Relaxed structures: TaMoIr10

In TaMoIr10, every Mo atom was replaced by Cr or W. Each began in the structure of TaMoIr10, and the atoms and the lattice relaxed within its symmetry.

TaMoIr10 (C2/m), relaxed in r2SCAN+rVV10 (our DFT code):
{"group": "C2/m", "cell": {"a": 7.726, "b": 7.744, "c": 6.087, "beta": 108.51}, "sites": [["Ir", "4e", 0.25, 0.25, 0], ["Ir", "4i", 0.1682, 0.5, 0.6787], ["Ir", "4i", 0.1702, 0, 0.6749], ["Ir", "8j", 0.0836, 0.2514, 0.3341], ["Mo", "2b", 0, 0.5, 0], ["Ta", "2a", 0, 0, 0]]}

TaMoIr10 (C2/m), relaxed in r2SCAN-L (VASP):
{"group": "C2/m", "cell": {"a": 7.801, "b": 7.826, "c": 6.146, "beta": 108.51}, "sites": [["Ir", "4e", 0.25, 0.25, 0], ["Ir", "4i", 0.1683, 0.5, 0.6797], ["Ir", "4i", 0.1704, 0, 0.6758], ["Ir", "8j", 0.0835, 0.2513, 0.3338], ["Mo", "2b", 0, 0.5, 0], ["Ta", "2a", 0, 0, 0]]}

TaCrIr10 (C2/m), spin-polarized, relaxed in PBEsol (our DFT code):
{"group": "C2/m", "cell": {"a": 7.669, "b": 7.68, "c": 6.047, "beta": 108.48}, "sites": [["Cr", "2b", 0, 0.5, 0], ["Ir", "4e", 0.25, 0.25, 0], ["Ir", "4i", 0.1655, 0.5, 0.6794], ["Ir", "4i", 0.171, 0, 0.6711], ["Ir", "8j", 0.083, 0.2534, 0.3319], ["Ta", "2a", 0, 0, 0]]}

TaCrIr10 (C2/m), spin-polarized, relaxed in r2SCAN+rVV10 (our DFT code):
{"group": "C2/m", "cell": {"a": 7.681, "b": 7.694, "c": 6.073, "beta": 108.43}, "sites": [["Cr", "2b", 0, 0.5, 0], ["Ir", "4e", 0.25, 0.25, 0], ["Ir", "4i", 0.1658, 0.5, 0.678], ["Ir", "4i", 0.1693, 0, 0.669], ["Ir", "8j", 0.0836, 0.2523, 0.3338], ["Ta", "2a", 0, 0, 0]]}

TaCrIr10 (C2/m), spin-polarized, relaxed in HSE06 (our DFT code):
{"group": "C2/m", "cell": {"a": 7.678, "b": 7.693, "c": 6.079, "beta": 108.39}, "sites": [["Cr", "2b", 0, 0.5, 0], ["Ir", "4e", 0.25, 0.25, 0], ["Ir", "4i", 0.1667, 0.5, 0.678], ["Ir", "4i", 0.1674, 0, 0.6665], ["Ir", "8j", 0.0841, 0.2508, 0.3357], ["Ta", "2a", 0, 0, 0]]}

TaWIr10 (C2/m), relaxed in PBEsol (our DFT code):
{"group": "C2/m", "cell": {"a": 7.727, "b": 7.738, "c": 6.084, "beta": 108.52}, "sites": [["Ir", "4e", 0.25, 0.25, 0], ["Ir", "4i", 0.168, 0.5, 0.6783], ["Ir", "4i", 0.1703, 0, 0.6754], ["Ir", "8j", 0.0835, 0.2514, 0.3341], ["Ta", "2a", 0, 0, 0], ["W", "2b", 0, 0.5, 0]]}

TaWIr10 (C2/m), relaxed in r2SCAN+rVV10 (our DFT code):
{"group": "C2/m", "cell": {"a": 7.733, "b": 7.751, "c": 6.087, "beta": 108.53}, "sites": [["Ir", "4e", 0.25, 0.25, 0], ["Ir", "4i", 0.1682, 0.5, 0.6791], ["Ir", "4i", 0.1706, 0, 0.6759], ["Ir", "8j", 0.0835, 0.2514, 0.3341], ["Ta", "2a", 0, 0, 0], ["W", "2b", 0, 0.5, 0]]}

TaWIr10 (C2/m), relaxed in r2SCAN-L (VASP):
{"group": "C2/m", "cell": {"a": 7.81, "b": 7.834, "c": 6.146, "beta": 108.53}, "sites": [["Ir", "4e", 0.25, 0.25, 0], ["Ir", "4i", 0.1684, 0.5, 0.68], ["Ir", "4i", 0.1708, 0, 0.6769], ["Ir", "8j", 0.0835, 0.2513, 0.3337], ["Ta", "2a", 0, 0, 0], ["W", "2b", 0, 0.5, 0]]}

TaWIr10 (C2/m), relaxed in HSE06 (our DFT code):
{"group": "C2/m", "cell": {"a": 7.72, "b": 7.75, "c": 6.074, "beta": 108.53}, "sites": [["Ir", "4e", 0.25, 0.25, 0], ["Ir", "4i", 0.1682, 0.5, 0.6805], ["Ir", "4i", 0.1713, 0, 0.6772], ["Ir", "8j", 0.0836, 0.2513, 0.3342], ["Ta", "2a", 0, 0, 0], ["W", "2b", 0, 0.5, 0]]}
